Orthorhombic LiAgFe2O4 from first principles

The starting structure is that of LiNiO2 (C2/m), with Ni replaced by Fe, and the Li on one of its sites replaced by Ag.

VASP relaxed the atoms and the lattice in PBE+U, with PBE PAW potentials (Li_sv, O, Fe_pv, Ag), a 520 eV cutoff, Gaussian smearing of 0.05 eV, U = 5.3 eV on Fe d and 5×5×5 k-points along the computed cell's own vectors. r2SCAN was run once at that geometry, with no U, from the same starting spins. The spins are collinear and spin–orbit coupling is left out, so no moment has an orbital part. An atom's moment is the part within a sphere round it, so the atoms' moments needn't add up to the cell's. In a test, such moments on V to Ni lay typically 0.2 to 0.4 μB from measured ordered moments. In a test, a search of spin orders like the one below ended with antiparallel spins for three in four known antiferromagnets, and with parallel ones for seven in eight ferromagnets.

Computing times, on virtual CPUs of a shared Intel Xeon server
Method | k-points | Work | Runs | Total CPU time
PBE+U (VASP) | 5×5×5 | 1 cell of 16 atoms, relaxed | 7 | 2.3 h
r2SCAN (VASP) | 5×5×5 | 1 cell of 16 atoms, fixed geometry | 1 | 43 min
A total includes any relaxation, mostly from another method's geometry, and further runs for band edges, spin states, other properties or references, whose cells and meshes can differ.

The PBE+U formation energy is against the pure elements, each relaxed by the same method but with no U on Fe. It includes the fitted corrections of Wang et al. (2021) that the Materials Project uses: −0.687 eV for each O and −2.256 eV for each Fe. In a test on known compounds, such values lay typically 0.05 eV per atom from measured enthalpies, and over 0.18 in one case of ten. It doesn't show whether the crystal is stable against other compounds.

The crystal is orthorhombic (Imma). Its 16-atom cell in POSCAR format:
LiAgFe2O4
1.0
5.4601 -3.0823 0.0223
5.4601 3.0823 0.0223
-3.7125 0 5.1506
Li O Fe Ag
2 8 4 2
Direct
0.5 0.5 0
0.5 0.5 0.5
0.2356 0.2356 0.6949
0.2104 0.7532 0.7318
0.2356 0.2356 0.2763
0.2468 0.7896 0.2682
0.7532 0.2104 0.7318
0.7644 0.7644 0.7237
0.7896 0.2468 0.2682
0.7644 0.7644 0.3051
0 0 0
0.5 0 0.5
0 0.5 0.5
0 0 0.5
0.5 0 0
0 0.5 0

Spin moments in μB, in the same order of atoms:
PBE+U: 0.00 0.00 −0.08 0.09 −0.08 0.09 0.09 −0.08 0.09 −0.08 4.26 −4.25 −4.25 4.26 −0.05 −0.05
r2SCAN: 0.00 0.00 −0.09 0.10 −0.09 0.10 0.10 −0.09 0.10 −0.09 4.04 −4.04 −4.04 4.04 −0.03 −0.03

Property | Method and value
Net spin moment of the 16-atom cell | PBE+U gives 0.00 μB, r2SCAN gives 0.00 μB
Formation energy | PBE+U gives −1.432 eV/atom
Volume | PBE+U gives 10.87 Å³ per atom

In PBE+U the state given has antiparallel spins that cancel, and a gap at the computed k-points. Its spins started with sizes of 5 μB on Fe. The crystal was first relaxed from a start with parallel spins, and two other patterns of signs were then tried at that geometry. The lower lay 16 meV per atom of Fe below the first state, so it was relaxed in its turn and is the one given. The first had parallel spins, with a net moment of 20.00 μB for this cell. An order that wasn't tried may lie lower. The relaxation kept the symmetry of the atoms and their starting spins. Any distortions of under 0.02 Å were then averaged out. The crystal started in the space group C2/m and ended in Imma. That change may belong to this one state at 0 K, and need not be seen in a sample.